Monoclinic VZnBr4 from first principles

This crystal was derived from VCdBr4 (C2/m) by replacing Cd by Zn.

We optimised the atoms and lattice with plane-wave r2SCAN+D3(BJ) in our DFT code, keeping the symmetry. For comparison we relaxed it with the hybrid HSE06+D3(BJ) (our DFT code).

Computing times, on virtual CPUs of a shared AMD EPYC server
Method | k-points | One run
r2SCAN+D3(BJ) (our DFT code) | 10×6×10 | 85 s on 2 CPUs
r2SCAN+rVV10 (our DFT code) | 10×6×10 | 56 s on 2 CPUs
r2SCAN0 (our DFT code) | 6×4×6 | 96 s on 4 CPUs
HSE06+D3(BJ) (our DFT code) | 4×3×4 | 37 s on 2 CPUs
PBEsol+DMFT (w2dynamics) | 10×6×10 | not given
One run is the wall time to compute the 6-atom cell from scratch, at fixed geometry with those k-points, plus any analysis of its bands, orbitals and charges, which differs between methods. Semilocal runs correct the energies, forces and stresses of HSE06+D3(BJ) (our DFT code) for a coarse k-mesh, and a single run's time leaves them out. DMFT's k-points and times are for primitive cells, which can have fewer atoms, and one run covers its bands and all the iterations of its loop.

The formation energy's elemental references include the Br2 molecule. HSE06+D3(BJ) (our DFT code): In tests on layered crystals, this functional made a layer's own lattice about 1% too small, and put the layers about 3% too close. The HSE06+D3(BJ) k-mesh is coarse, which can put its gap about 0.05 eV off. Bulk VZnBr4 was computed with parallel spins. At its relaxed geometry under rVV10, the lower of two antiparallel starts ends about 30 meV per magnetic atom lower, so the moment, gap and stability given are not the ground state's.

Property | Method and value
Band gap (eV) | r2SCAN+D3(BJ) gives 1.60, HSE06+D3(BJ) gives 2.91
Formation energy (eV/atom) | r2SCAN+D3(BJ) gives −1.302, HSE06+D3(BJ) gives −1.401
Spin moment per atom (μB) | r2SCAN+D3(BJ) gives 0.50, HSE06+D3(BJ) gives 0.50
Volume per atom (Å³) | r2SCAN+D3(BJ) gives 25.28, HSE06+D3(BJ) gives 24.39

In r2SCAN+D3(BJ) the valence edge is mainly V d. r2SCAN0 typically makes a semiconductor's gap 0.7 eV too wide. The hybrid r2SCAN0 in our DFT code disagrees on the band gap, giving 4.29 eV. LDA in the program VASP disagrees on the band gap, giving 0.34 eV. Dynamical mean-field theory (PBEsol+DMFT in w2dynamics; U = 5.8 eV and J = 0.64 eV on V d; a static U of 3 eV on Br p) describes the paramagnet at 600 K. Such results depend on U and J, and a gap is typically 0.6 eV off. The paramagnet is an insulator, whose states are 86% V d just below the gap and 34% just above. It has a gap of about 2.5 eV and unscreened d moments of up to 3.0 μB.

At 0 K, r2SCAN+D3(BJ) finds no imaginary vibration at the zone centre.

The crystal is monoclinic (C2/m). Its primitive cell in JSON:
{"lattice_angstrom": [[0.0, 3.7651, 0.0], [-2.7687, 0.0, 5.9089], [6.9797, -1.8826, -0.3477]], "species": ["V", "Br", "Br", "Br", "Br", "Zn"], "fractional": [[0.5, 0.5, 0.0], [0.1186, 0.4507, 0.2373], [0.8814, 0.5493, 0.7627], [0.3813, 0.0475, 0.7626], [0.6187, 0.9525, 0.2374], [0.0, 0.0, 0.0]]}